Relaxed structures: B2NAs

Sheets with different numbers of (100) layers were taken from layered B2NAs, stacked as in the bulk. Indices refer to the conventional cell of the ordered crystal (C2). Each sheet stands free in vacuum, and its atoms and in-plane lattice relaxed.

B2NAs (C2), relaxed in r2SCAN+D3(BJ) (VASP):
{"group": "C2", "cell": {"a": 17.876, "b": 4.859, "c": 5.358, "beta": 97.63}, "sites": [["As", "4c", 0.0609, 0.9189, 0.2767], ["As", "4c", 0.1911, 0.5811, 0.861], ["B", "2a", 0, 0.1205, 0], ["B", "2b", 0, 0.1205, 0.5], ["B", "4c", 0.0108, 0.5504, 0.2546], ["B", "4c", 0.239, 0.7758, 0.5923], ["B", "4c", 0.2436, 0.2215, 0.8377], ["N", "2a", 0, 0.4172, 0], ["N", "2b", 0, 0.4174, 0.5], ["N", "4c", 0.244, 0.0812, 0.6002]]}

B2NAs (C2), relaxed in rev-vdW-DF2 (VASP):
{"group": "C2", "cell": {"a": 17.776, "b": 4.878, "c": 5.364, "beta": 97.61}, "sites": [["As", "4c", 0.0627, 0.9173, 0.2772], ["As", "4c", 0.1889, 0.583, 0.8614], ["B", "2a", 0, 0.1188, 0], ["B", "2b", 0, 0.1189, 0.5], ["B", "4c", 0.0108, 0.5492, 0.2545], ["B", "4c", 0.2387, 0.7772, 0.5922], ["B", "4c", 0.243, 0.2228, 0.8383], ["N", "2a", 0, 0.4156, 0], ["N", "2b", 0, 0.4159, 0.5], ["N", "4c", 0.2437, 0.0826, 0.6]]}

A sheet of B2NAs (C2), 1 layer, relaxed in r2SCAN+D3(BJ) (VASP):
8
Lattice="4.9967 0 0 0 5.0997 0 0 0 15.211" pbc="T T F"
As 0.419 1.275 6.476
B 2.246 1.275 7.383
N 2.931 0 7.605
B 4.391 0 7.605
N 2.931 2.55 7.605
B 4.391 2.55 7.605
B 2.246 3.825 7.828
As 0.419 3.825 8.735

A sheet of B2NAs (C2), 1 layer, relaxed in rev-vdW-DF2 (VASP):
8
Lattice="5.0205 0 0 0 5.1045 0 0 0 15.211" pbc="T T F"
As 0.422 1.276 6.456
B 2.256 1.276 7.384
N 2.946 0 7.605
B 4.411 0 7.605
N 2.946 2.552 7.605
B 4.411 2.552 7.605
B 2.256 3.828 7.827
As 0.422 3.828 8.755

A sheet of B2NAs (C2), 2 layers, relaxed in r2SCAN+D3(BJ) (VASP):
16
Lattice="4.8524 0.0022 0 0.0025 5.3341 0 0 0 19.589" pbc="T T F"
As 0.387 1.324 6.446
B 2.17 1.322 7.348
B 4.265 2.655 7.549
N 2.822 5.32 7.541
B 4.266 5.326 7.541
N 2.82 2.656 7.55
B 2.175 3.99 7.759
As 0.384 3.992 8.646
As 2.039 1.194 11.005
B 3.786 1.447 11.942
B 1.1 2.748 11.867
N 4.468 2.722 11.948
N 2.043 3.813 12.199
B 1.358 5.089 12.195
B 3.529 3.791 12.268
As 4.462 0.011 13.133

A sheet of B2NAs (C2), 2 layers, relaxed in rev-vdW-DF2 (VASP):
16
Lattice="4.8685 0.0028 0 0.0031 5.3373 0 0 0 19.589" pbc="T T F"
As 0.401 1.326 6.444
B 2.188 1.323 7.372
N 2.842 2.658 7.574
B 4.292 2.657 7.573
N 2.844 5.322 7.562
B 4.294 5.329 7.562
B 2.193 3.993 7.783
As 0.397 3.996 8.695
As 2.032 1.189 10.95
B 1.093 2.75 11.841
B 3.787 1.443 11.91
N 4.472 2.724 11.92
N 2.04 3.816 12.181
B 3.53 3.794 12.249
B 1.352 5.097 12.18
As 4.464 0.017 13.142
